Relaxed structures: TaNbP2

Films of TaNbP2 with (100) faces were cut to different thicknesses. Each has the bulk's composition, and bare surfaces. Indices refer to the conventional cell of the ordered crystal (Imm2). On the tetragonal axes of the simpler crystal in which Nb and Ta aren't told apart, (100) is of the type {100}. The in-plane lattice was held at the bulk's, and all atoms relaxed.

The (100) surface of TaNbP2 (Imm2), 10.0 Å film, relaxed in PBEsol (GPAW):
24
Lattice="3.3215 0 0 0 11.302 0 0 0 21.3333" pbc="T T F"
P 1.661 6.607 6.466
P 0 9.607 6.489
Ta 1.661 0.12 6.696
Nb 0 2.63 6.687
Nb 1.661 8.492 8.029
Ta 0 5.646 8.076
P 1.661 3.694 8.19
P 0 0.907 8.332
P 1.661 6.589 9.736
P 0 9.377 9.774
Nb 0 2.819 9.916
Ta 1.661 11.276 9.948
Ta 0 5.625 11.385
Nb 1.661 8.47 11.418
P 0 0.938 11.597
P 1.661 3.726 11.56
P 1.661 6.558 13.001
P 0 9.345 13.143
Nb 0 2.841 13.304
Ta 1.661 11.297 13.258
Ta 0 5.771 14.638
Nb 1.661 8.281 14.646
P 1.661 3.956 14.844
P 0 0.956 14.868
